Relaxed structures: V3Si

In V3Si, every Si atom was replaced by Ga, Ge or As. Each began in the structure of V3Si, and the atoms and the lattice relaxed within its symmetry.

V3As (Pm-3n), relaxed in PBE (VASP):
{"group": "Pm-3n", "cell": {"a": 4.733}, "sites": [["As", "2a", 0, 0, 0], ["V", "6c", 0, 0.5, 0.25]]}

V3Ge (Pm-3n), held on the lattice of V3Si, spin-polarized, relaxed in PBE (VASP):
{"group": "Pm-3n", "cell": {"a": 4.702}, "sites": [["Ge", "2a", 0, 0, 0], ["V", "6c", 0, 0.5, 0.25]]}
